Relaxed structures: AlNbO4

In AlNbO4, a fraction x of the Nb atoms was replaced by Ta. Every composition used one cell of 12 atoms with 2 of these sites, and the atoms and the lattice relaxed.

AlNbO4 (I41md), relaxed in PBEsol0+SOC:
{"group": "I4_1md", "cell": {"a": 6.415, "c": 5.866}, "sites": [["Al", "4a", 0, 0, 0.7514], ["Nb", "4a", 0, 0, 0.2405], ["O", "8b", 0, 0.1945, 0.5151], ["O", "8b", 0, 0.1993, 0.0016]]}

Al2TaNbO8 (Imm2), relaxed in HSE06:
{"group": "Imm2", "cell": {"a": 6.457, "b": 6.468, "c": 5.899}, "sites": [["Al", "2a", 0, 0, 0.2467], ["Al", "2b", 0, 0.5, 0.5002], ["Nb", "2b", 0, 0.5, 0.0105], ["O", "4c", 0.1941, 0, 0.4849], ["O", "4c", 0.1994, 0, 0.9988], ["O", "4d", 0, 0.3015, 0.2478], ["O", "4d", 0, 0.3056, 0.736], ["Ta", "2a", 0, 0, 0.7573]]}

Al2TaNbO8 (Imm2), relaxed in r2SCAN:
{"group": "Imm2", "cell": {"a": 6.466, "b": 6.471, "c": 5.915}, "sites": [["Al", "2a", 0, 0, 0.247], ["Al", "2b", 0, 0.5, 0.4998], ["Nb", "2b", 0, 0.5, 0.0104], ["O", "4c", 0.1939, 0, 0.4844], ["O", "4c", 0.1997, 0, 0.9991], ["O", "4d", 0, 0.3006, 0.2492], ["O", "4d", 0, 0.3054, 0.7347], ["Ta", "2a", 0, 0, 0.7577]]}

Al2TaNbO8 (Imm2), relaxed in PBEsol0+SOC:
{"group": "Imm2", "cell": {"a": 6.415, "b": 6.424, "c": 5.87}, "sites": [["Al", "2a", 0, 0, 0.2464], ["Al", "2b", 0, 0.5, 0.4995], ["Nb", "2b", 0, 0.5, 0.0102], ["O", "4c", 0.1941, 0, 0.485], ["O", "4c", 0.1999, 0, 0.999], ["O", "4d", 0, 0.3009, 0.2482], ["O", "4d", 0, 0.3056, 0.736], ["Ta", "2a", 0, 0, 0.7572]]}

AlTaO4 (I41md), relaxed in HSE06:
{"group": "I4_1md", "cell": {"a": 6.466, "c": 5.904}, "sites": [["Al", "4a", 0, 0, 0.7524], ["O", "8b", 0, 0.194, 0.514], ["O", "8b", 0, 0.1991, 0.0014], ["Ta", "4a", 0, 0, 0.242]]}

AlTaO4 (I41md), relaxed in PBEsol0+SOC:
{"group": "I4_1md", "cell": {"a": 6.422, "c": 5.875}, "sites": [["Al", "4a", 0, 0, 0.7527], ["O", "8b", 0, 0.194, 0.514], ["O", "8b", 0, 0.1997, 0.0011], ["Ta", "4a", 0, 0, 0.2421]]}
